Crystal record: Mg3Co3B4O12 (R3)

The starting structure is that of Cd3Zn3B4O12 (R3), with Zn replaced by Co, and Cd replaced by Mg.

VASP relaxed the atoms and the lattice in PBE+U, with PBE PAW potentials (B, O, Mg, Co), a 520 eV cutoff, Gaussian smearing of 0.05 eV, U = 3.32 eV on Co d and 4×4×4 k-points along the computed cell's own vectors. r2SCAN was run once at that geometry, with no U, from the same starting spins. The spins are collinear and spin–orbit coupling is left out, so no moment has an orbital part. An atom's moment is the part within a sphere round it, so the atoms' moments needn't add up to the cell's. In a test, such moments on V to Ni lay typically 0.2 to 0.4 μB from measured ordered moments. In a test, a search of spin orders like the one below ended with antiparallel spins for three in four known antiferromagnets, and with parallel ones for seven in eight ferromagnets.

Computing times, on virtual CPUs of a shared server
Method | k-points | Work | Runs | Total CPU time
PBE+U (VASP) | 4×4×4 | 1 cell of 22 atoms, relaxed | 5 | 1.8 h
r2SCAN (VASP) | 4×4×4 | 1 cell of 22 atoms, fixed geometry | 1 | 48 min
A total includes any relaxation, mostly from another method's geometry, and further runs for band edges, spin states, other properties or references, whose cells and meshes can differ.

The PBE+U formation energy is against the pure elements, each relaxed by the same method but with no U on Co. It includes the fitted corrections of Wang et al. (2021) that the Materials Project uses: −0.687 eV for each O and −1.638 eV for each Co. In a test on known compounds, such values lay typically 0.05 eV per atom from measured enthalpies, and over 0.18 in one case of ten. It doesn't show whether the crystal is stable against other compounds.

The crystal is trigonal (R3). Its 22-atom cell in POSCAR format:
Mg3Co3B4O12
1.0
4.1156 2.3761 4.1239
-4.1156 2.3761 4.1239
0 -4.7522 4.1239
B O Mg Co
4 12 3 3
Direct
0.8983 0.8983 0.8983
0.4009 0.4009 0.4009
0.6446 0.6446 0.6446
0.1452 0.1452 0.1452
0.8161 0.0952 0.7917
0.7917 0.8161 0.0952
0.0952 0.7917 0.8161
0.3107 0.3005 0.5973
0.5973 0.3107 0.3005
0.3005 0.5973 0.3107
0.8394 0.5568 0.5389
0.5389 0.8394 0.5568
0.5568 0.5389 0.8394
0.3386 0.0413 0.0522
0.0522 0.3386 0.0413
0.0413 0.0522 0.3386
0.0056 0.3357 0.7302
0.7302 0.0056 0.3357
0.3357 0.7302 0.0056
0.5086 0.228 0.827
0.827 0.5086 0.228
0.228 0.827 0.5086

Spin moments in μB, in the same order of atoms:
PBE+U: 0.00 0.00 0.00 0.00 0.04 0.03 −0.03 0.04 0.04 −0.03 0.03 −0.02 0.04 0.04 0.04 −0.03 0.00 0.00 0.00 2.72 2.72 −2.72
r2SCAN: 0.00 0.00 0.00 0.00 0.05 0.04 −0.04 0.05 0.05 −0.04 0.04 −0.03 0.05 0.05 0.05 −0.04 0.00 0.00 0.00 2.68 2.68 −2.67

Net spin moment of the 22-atom cell: PBE+U gives 3.00 μB, r2SCAN gives 3.00 μB
Formation energy: PBE+U gives −2.496 eV/atom
Volume: PBE+U gives 11.00 Å³ per atom

In PBE+U the state given has antiparallel spins that don't cancel, and a gap at the computed k-points. Its spins started with sizes of 4 μB on Co. The crystal was first relaxed from a start with parallel spins, and one other pattern of signs was then tried at that geometry. That lay 2 meV per atom of Co below the first state, so it was relaxed in its turn and is the one given. The first had parallel spins, with a net moment of 9.00 μB for this cell. So small a difference leaves the true order open. The relaxation kept the symmetry of the atoms and their starting spins. Any distortions of under 0.02 Å were then averaged out.